Relaxed structures: BaScSn

In BaScSn, every Sn atom was replaced by Al, Si or Ga. Each began in the structure of BaScSn, and the atoms and the lattice relaxed within its symmetry.

BaScSn (P4/nmm), relaxed in LDA (GPAW):
{"group": "P4/nmm", "origin": 2, "cell": {"a": 4.917, "c": 7.841}, "sites": [["Ba", "2c", 0.25, 0.25, 0.6539], ["Sc", "2a", 0.25, 0.75, 0], ["Sn", "2c", 0.25, 0.25, 0.198]]}

BaScSn (P4/nmm), relaxed in revTPSS (VASP):
{"group": "P4/nmm", "origin": 2, "cell": {"a": 4.995, "c": 8.079}, "sites": [["Ba", "2c", 0.25, 0.25, 0.6564], ["Sc", "2a", 0.25, 0.75, 0], ["Sn", "2c", 0.25, 0.25, 0.1996]]}

BaScSn (P4/nmm), relaxed in mBEEF (VASP):
{"group": "P4/nmm", "origin": 2, "cell": {"a": 5.036, "c": 8.107}, "sites": [["Ba", "2c", 0.25, 0.25, 0.6578], ["Sc", "2a", 0.25, 0.75, 0], ["Sn", "2c", 0.25, 0.25, 0.1981]]}

BaScSn (P4/nmm), relaxed in HISS (our DFT code):
{"group": "P4/nmm", "origin": 2, "cell": {"a": 5.032, "c": 8.087}, "sites": [["Ba", "2c", 0.25, 0.25, 0.6573], ["Sc", "2a", 0.25, 0.75, 0], ["Sn", "2c", 0.25, 0.25, 0.196]]}

BaScSn (P4/nmm), relaxed in HSE06 (our DFT code):
{"group": "P4/nmm", "origin": 2, "cell": {"a": 5.038, "c": 8.086}, "sites": [["Ba", "2c", 0.25, 0.25, 0.6573], ["Sc", "2a", 0.25, 0.75, 0], ["Sn", "2c", 0.25, 0.25, 0.1961]]}

BaScAl (P4/nmm), relaxed in PBEsol (our DFT code):
{"group": "P4/nmm", "origin": 2, "cell": {"a": 4.936, "c": 7.771}, "sites": [["Al", "2c", 0.25, 0.25, 0.1945], ["Ba", "2c", 0.25, 0.25, 0.6451], ["Sc", "2a", 0.25, 0.75, 0]]}

BaScAl (P4/nmm), relaxed in revTPSS (VASP):
{"group": "P4/nmm", "origin": 2, "cell": {"a": 4.981, "c": 7.817}, "sites": [["Al", "2c", 0.25, 0.25, 0.1925], ["Ba", "2c", 0.25, 0.25, 0.6451], ["Sc", "2a", 0.25, 0.75, 0]]}

BaScAl (P4/nmm), relaxed in HISS (our DFT code):
{"group": "P4/nmm", "origin": 2, "cell": {"a": 5.029, "c": 7.921}, "sites": [["Al", "2c", 0.25, 0.25, 0.1893], ["Ba", "2c", 0.25, 0.25, 0.6491], ["Sc", "2a", 0.25, 0.75, 0]]}

BaScAl (P4/nmm), relaxed in HSE06 (our DFT code):
{"group": "P4/nmm", "origin": 2, "cell": {"a": 5.032, "c": 7.9}, "sites": [["Al", "2c", 0.25, 0.25, 0.189], ["Ba", "2c", 0.25, 0.25, 0.6481], ["Sc", "2a", 0.25, 0.75, 0]]}

BaScSi (P4/nmm), relaxed in LDA (GPAW):
{"group": "P4/nmm", "origin": 2, "cell": {"a": 4.731, "c": 7.278}, "sites": [["Ba", "2c", 0.25, 0.25, 0.642], ["Sc", "2a", 0.25, 0.75, 0], ["Si", "2c", 0.25, 0.25, 0.181]]}

BaScSi (P4/nmm), relaxed in revTPSS (VASP):
{"group": "P4/nmm", "origin": 2, "cell": {"a": 4.805, "c": 7.428}, "sites": [["Ba", "2c", 0.25, 0.25, 0.6434], ["Sc", "2a", 0.25, 0.75, 0], ["Si", "2c", 0.25, 0.25, 0.1813]]}

BaScSi (P4/nmm), relaxed in mBEEF (VASP):
{"group": "P4/nmm", "origin": 2, "cell": {"a": 4.852, "c": 7.499}, "sites": [["Ba", "2c", 0.25, 0.25, 0.646], ["Sc", "2a", 0.25, 0.75, 0], ["Si", "2c", 0.25, 0.25, 0.1799]]}

BaScSi (P4/nmm), relaxed in HISS (our DFT code):
{"group": "P4/nmm", "origin": 2, "cell": {"a": 4.835, "c": 7.455}, "sites": [["Ba", "2c", 0.25, 0.25, 0.645], ["Sc", "2a", 0.25, 0.75, 0], ["Si", "2c", 0.25, 0.25, 0.177]]}

BaScSi (P4/nmm), relaxed in HSE06 (our DFT code):
{"group": "P4/nmm", "origin": 2, "cell": {"a": 4.832, "c": 7.481}, "sites": [["Ba", "2c", 0.25, 0.25, 0.6453], ["Sc", "2a", 0.25, 0.75, 0], ["Si", "2c", 0.25, 0.25, 0.1785]]}

BaScGa (P4/nmm), relaxed in PBEsol (our DFT code):
{"group": "P4/nmm", "origin": 2, "cell": {"a": 4.867, "c": 7.455}, "sites": [["Ba", "2c", 0.25, 0.25, 0.6332], ["Ga", "2c", 0.25, 0.25, 0.1864], ["Sc", "2a", 0.25, 0.75, 0]]}

BaScGa (P4/nmm), relaxed in revTPSS (VASP):
{"group": "P4/nmm", "origin": 2, "cell": {"a": 4.892, "c": 7.517}, "sites": [["Ba", "2c", 0.25, 0.25, 0.6335], ["Ga", "2c", 0.25, 0.25, 0.1867], ["Sc", "2a", 0.25, 0.75, 0]]}

BaScGa (P4/nmm), relaxed in HISS (our DFT code):
{"group": "P4/nmm", "origin": 2, "cell": {"a": 4.943, "c": 7.648}, "sites": [["Ba", "2c", 0.25, 0.25, 0.6395], ["Ga", "2c", 0.25, 0.25, 0.1839], ["Sc", "2a", 0.25, 0.75, 0]]}

BaScGa (P4/nmm), relaxed in HSE06 (our DFT code):
{"group": "P4/nmm", "origin": 2, "cell": {"a": 4.955, "c": 7.637}, "sites": [["Ba", "2c", 0.25, 0.25, 0.6388], ["Ga", "2c", 0.25, 0.25, 0.1837], ["Sc", "2a", 0.25, 0.75, 0]]}

BaScAl (P4/nmm), held on the lattice of BaScSn, relaxed in r2SCAN (our DFT code):
{"group": "P4/nmm", "origin": 2, "cell": {"a": 5.042, "c": 8.085}, "sites": [["Al", "2c", 0.25, 0.25, 0.1884], ["Ba", "2c", 0.25, 0.25, 0.6528], ["Sc", "2a", 0.25, 0.75, 0]]}

BaScAl (P4/nmm), held on the lattice of BaScSn, relaxed in PBEsol (our DFT code):
{"group": "P4/nmm", "origin": 2, "cell": {"a": 4.963, "c": 7.981}, "sites": [["Al", "2c", 0.25, 0.25, 0.193], ["Ba", "2c", 0.25, 0.25, 0.6501], ["Sc", "2a", 0.25, 0.75, 0]]}

BaScAl (P4/nmm), held on the lattice of BaScSn, relaxed in revTPSS (VASP):
{"group": "P4/nmm", "origin": 2, "cell": {"a": 4.994, "c": 8.079}, "sites": [["Al", "2c", 0.25, 0.25, 0.1918], ["Ba", "2c", 0.25, 0.25, 0.6512], ["Sc", "2a", 0.25, 0.75, 0]]}

BaScAl (P4/nmm), held on the lattice of BaScSn, relaxed in HISS (our DFT code):
{"group": "P4/nmm", "origin": 2, "cell": {"a": 5.033, "c": 8.085}, "sites": [["Al", "2c", 0.25, 0.25, 0.1887], ["Ba", "2c", 0.25, 0.25, 0.6531], ["Sc", "2a", 0.25, 0.75, 0]]}

BaScAl (P4/nmm), held on the lattice of BaScSn, relaxed in HSE06 (our DFT code):
{"group": "P4/nmm", "origin": 2, "cell": {"a": 5.038, "c": 8.086}, "sites": [["Al", "2c", 0.25, 0.25, 0.1883], ["Ba", "2c", 0.25, 0.25, 0.6526], ["Sc", "2a", 0.25, 0.75, 0]]}
